Ru4IrPtNi2Al8 (Fmm2)

Ru4IrPtNi2Al8 was built from Ru2PtNiAl4 (Pmm2; itself made from NiAl by substitution) by replacing 50% of the Pt by Ir in an ordered pattern.

Method
VASP relaxed the cell in r2SCAN, with PBE PAW potentials (Al, Ni, Ru_pv, Ir, Pt), a 450 eV cutoff, Gaussian smearing of 0.1 eV. That geometry also served for the hybrid HSE06 (VASP). A copy was also relaxed with PBEsol (VASP).

Computing times, on virtual CPUs of a shared Intel Xeon server
Method | k-points | One run
r2SCAN (VASP) | 6×6×6 | not given
r2SCAN (GPAW) | 6×6×6 | 22 min on 8 CPUs
PBEsol (VASP) | 6×6×6 | not given
mBEEF (VASP) | 6×6×6 | not given
HSE06 (VASP) | 6×6×6 | not given
One run is the wall time to compute the 16-atom cell from scratch, at fixed geometry with those k-points, plus any analysis of its bands, orbitals and charges, which differs between methods. HSE06 (VASP) takes its exact exchange from every second k-point along each axis.

The properties listed below are for a state with no moment on Ni. HSE06 tends to make a metal's bands too wide and its moments too large, so a GGA is often nearer to measurement. The density of states is a broadened average over interpolated bands, and can be 20% or more from the value at the Fermi level itself.

Structure
The crystal is orthorhombic (Fmm2). Its primitive cell in POSCAR format:
Ru4IrPtNi2Al8
1.0
-3.0404 4.1329 0
-3.0404 -4.1329 0
3.0404 0 8.3039
Al Ni Ru Ir Pt
8 2 4 1 1
Direct
0.9999 0.4999 0.0049
0.5051 0.0051 0.0049
0.1248 0.1248 0.7496
0.6248 0.6248 0.7496
0.2508 0.7508 0.4922
0.7414 0.2414 0.4922
0.8757 0.8757 0.2515
0.3757 0.3757 0.2515
0.9985 0.9978 0.9964
0.4978 0.4985 0.9964
0.2512 0.2534 0.5046
0.7534 0.7512 0.5046
0.3693 0.8693 0.2386
0.871 0.371 0.2419
0.6312 0.1312 0.7623
0.1294 0.6294 0.7588

Properties
Property | Method and value
Formation energy (eV/atom) | r2SCAN gives −0.863, PBEsol gives −0.780
Volume per atom (Å³) | r2SCAN gives 13.04, PBEsol gives 12.99
Density of states within 0.4 eV of E_F (states/eV per atom) | r2SCAN gives 0.25, HSE06 gives 0.17, PBEsol gives 0.29

It has no band gap in r2SCAN. It has none in HSE06 either.

Stability
At 0 K, the machine-learned potential PET-OMat-S finds no imaginary vibration in a supercell of 64 atoms.